Relaxed structures: GaBP2

In strained GaBP2, one Ga atom in 7 was replaced by Si or Zn. All runs used one cell of 28 atoms, in which the atoms and the lattice normal to the strained plane relaxed.

GaBP2 (R3m), under +1% of biaxial strain in the (0001) plane ({111} on the underlying cubic axes), relaxed in PBE (VASP):
{"group": "R3m", "cell": {"a": 3.581, "c": 17.677}, "sites": [["B", "3a", 0, 0, 0.502], ["Ga", "3a", 0, 0, 0.0006], ["P", "3a", 0, 0, 0.1342], ["P", "3a", 0, 0, 0.6131]]}

Si substituting for Ga in GaBP2 (R3m), under +1% of biaxial strain in the (0001) plane ({111} on the underlying cubic axes), 1 in 7, relaxed in PBE (VASP):
{"group": "R3", "cell": {"a": 9.474, "c": 17.622}, "sites": [["B", "3a", 0, 0, 0.5021], ["B", "9b", 0.0486, 0.2412, 0.1672], ["B", "9b", 0.145, 0.713, 0.5021], ["Ga", "9b", 0.0464, 0.2381, 0.6679], ["Ga", "9b", 0.146, 0.7168, 0.0017], ["P", "3a", 0, 0, 0.1311], ["P", "3a", 0, 0, 0.6132], ["P", "9b", 0.0462, 0.2369, 0.8014], ["P", "9b", 0.0503, 0.2385, 0.2785], ["P", "9b", 0.143, 0.7135, 0.1353], ["P", "9b", 0.1461, 0.7127, 0.6144], ["Si", "3a", 0, 0, 0.9982]]}

Zn substituting for Ga in GaBP2 (R3m), under +1% of biaxial strain in the (0001) plane ({111} on the underlying cubic axes), 1 in 7, relaxed in PBE (VASP):
{"group": "R3", "cell": {"a": 9.474, "c": 17.755}, "sites": [["B", "3a", 0, 0, 0.5016], ["B", "9b", 0.0473, 0.2363, 0.1693], ["B", "9b", 0.1424, 0.7145, 0.5018], ["Ga", "9b", 0.0515, 0.2408, 0.6674], ["Ga", "9b", 0.1413, 0.7155, 0.0006], ["P", "3a", 0, 0, 0.1348], ["P", "3a", 0, 0, 0.6125], ["P", "9b", 0.0484, 0.2392, 0.2798], ["P", "9b", 0.0486, 0.2389, 0.8007], ["P", "9b", 0.1427, 0.7148, 0.1339], ["P", "9b", 0.1466, 0.7128, 0.6118], ["Zn", "3a", 0, 0, 0.0049]]}
